Relaxed structures: In3GaAlSb5

In In3GaAlSb5, one In atom in 9 (site 1 of 3) was replaced by Si, Cd or Pb. All runs used one cell of 30 atoms, in which the atoms and the lattice relaxed.

Si substituting for In (site 1 of 3) in In3GaAlSb5 (Cm), 1 in 9, relaxed in PBE (VASP):
30
Lattice="7.5453 -6.8679 0.005 7.5453 6.8679 0.005 -5.481 0 9.7064" pbc="T T T"
Sb 8.296 -4.709 1.36
Sb 8.404 0 1.418
Sb 8.296 4.709 1.36
Ga 3.402 -2.253 2.026
Ga 11.037 0 2.024
Ga 3.402 2.253 2.026
Sb 3.982 -4.577 3.402
Sb 4.051 0 3.399
Sb 3.982 4.577 3.402
In 6.819 -4.625 3.851
In 6.907 0 3.866
In 6.819 4.625 3.851
Sb 7.643 -2.325 5.335
Sb 7.643 2.325 5.335
Sb 0.04 0 5.42
Al 2.739 -4.565 5.818
Al 2.729 0 5.763
Al 2.739 4.565 5.818
Sb 3.413 -2.265 7.109
Sb 3.413 2.265 7.109
Sb 10.827 0 7.266
In 6.208 -2.288 7.806
In 6.208 2.288 7.806
In -1.439 0 7.883
Sb -0.748 -2.302 9.395
Sb 6.99 0 9.389
Sb -0.748 2.302 9.395
In 2.098 -2.306 9.641
In 2.098 2.306 9.641
Si -5.44 0 9.674

Cd substituting for In (site 1 of 3) in In3GaAlSb5 (Cm), 1 in 9, relaxed in PBE (VASP):
30
Lattice="7.5697 -6.8192 0.0155 7.5697 6.8192 0.0155 -5.4853 0 9.74" pbc="T T T"
Sb 8.383 -4.587 1.469
Sb 8.367 0 1.489
Sb 8.383 4.587 1.469
Ga 3.43 -2.288 2.027
Ga 11.009 0 2.019
Ga 3.43 2.288 2.027
Sb 4.074 -4.551 3.396
Sb 4.052 0 3.396
Sb 4.074 4.551 3.396
In 6.911 -4.535 3.896
In 6.878 0 3.923
In 6.911 4.535 3.896
Sb 0.106 0 5.411
Sb 7.667 -2.27 5.454
Sb 7.667 2.27 5.454
Al 2.783 -4.568 5.778
Al 2.775 0 5.789
Al 2.783 4.568 5.778
Sb 3.385 -2.284 7.143
Sb 3.385 2.284 7.143
Sb 10.954 0 7.165
In -1.423 0 7.824
In 6.151 -2.25 7.886
In 6.151 2.25 7.886
Sb -0.733 -2.269 9.415
Sb 6.875 0 9.45
Sb -0.733 2.269 9.415
In 2.115 -2.297 9.72
Cd 9.686 0 9.682
In 2.115 2.297 9.72

Pb substituting for In (site 1 of 3) in In3GaAlSb5 (Cm), 1 in 9, relaxed in PBE (VASP):
30
Lattice="7.6226 -6.8982 0.0049 7.6226 6.8982 0.0049 -5.5375 0 9.787" pbc="T T T"
Sb 8.461 -4.519 1.523
Sb 8.433 0 1.471
Sb 8.461 4.519 1.523
Ga 3.492 -2.295 2.039
Ga 3.492 2.295 2.039
Ga 11.067 0 2.066
Sb 4.083 -4.599 3.412
Sb 4.082 0 3.414
Sb 4.083 4.599 3.412
In 6.925 0 3.915
In 6.921 -4.605 3.955
In 6.921 4.605 3.955
Sb 7.707 -2.29 5.437
Sb 0.108 0 5.445
Sb 7.707 2.29 5.437
Al 2.766 -4.58 5.786
Al 2.787 0 5.803
Al 2.766 4.58 5.786
Sb 11.094 0 7.071
Sb 3.409 -2.302 7.153
Sb 3.409 2.302 7.153
In 6.192 -2.321 7.873
In -1.389 0 7.894
In 6.192 2.321 7.873
Sb 6.762 0 9.449
Sb -0.747 -2.303 9.456
Sb -0.747 2.303 9.456
In 2.116 -2.28 9.721
Pb 9.735 0 9.743
In 2.116 2.28 9.721
